Monoclinic Sn3Si3N8 from first principles

Sn3Si3N8 was built from Zr3Si3N8 (C2; itself made from Si3N4 by substitution) by replacing Zr by Sn.

Structure relaxed by r2SCAN in the program VASP. Also run on that structure: the hybrid HSE06@PBE (GPAW). Relaxed separately: PBEsol (VASP).

Computing times, on virtual CPUs of a shared Intel Xeon server
Method | k-points | One run
r2SCAN (VASP) | 5×5×5 | not given
PBEsol (VASP) | 5×5×5 | not given
HSE06@PBE (GPAW) | 3×3×3 | 4.6 min on 4 CPUs
One run is the wall time to compute the 14-atom cell from scratch, at fixed geometry with those k-points, plus any analysis of its bands, orbitals and charges, which differs between methods.

The crystal is monoclinic (C2). Its primitive cell in fractional coordinates:
a, b, c = 5.994, 5.994, 6.769 Å; α, β, γ = 123.45°, 123.45°, 71.83°
N 0.9358 0.5501 0.2316
N 0.5503 0.5427 0.3328
N 0.9724 0.9369 0.7329
N 0.0631 0.0276 0.2671
N 0.9978 0.4184 0.7164
N 0.5816 0.0022 0.2836
N 0.4573 0.4497 0.6672
N 0.4499 0.0642 0.7684
Si 0.6473 0.3527 0.5
Si 0.2371 0.2426 0.6018
Si 0.7574 0.7629 0.3982
Sn 0.1504 0.6347 0.1345
Sn 0.3653 0.8496 0.8655
Sn 0.8344 0.1656 0

Property | Method and value
Band gap (eV) | r2SCAN gives 1.75, HSE06@PBE gives 2.61, PBEsol gives 1.23
Formation energy (eV/atom) | r2SCAN gives −0.461, PBEsol gives −0.440
Volume per atom (Å³) | r2SCAN gives 12.09, PBEsol gives 12.08
Harmonic-mean electron mass (m_e) | r2SCAN gives 0.270, PBEsol gives 0.251
Harmonic-mean hole mass (m_e) | PBEsol gives 1.43

In r2SCAN the gap is indirect; the valence edge is mainly N p; the conduction edge is mainly N s and Sn s.

At 0 K, the machine-learned potential SevenNet-0 finds no imaginary vibration at the zone centre.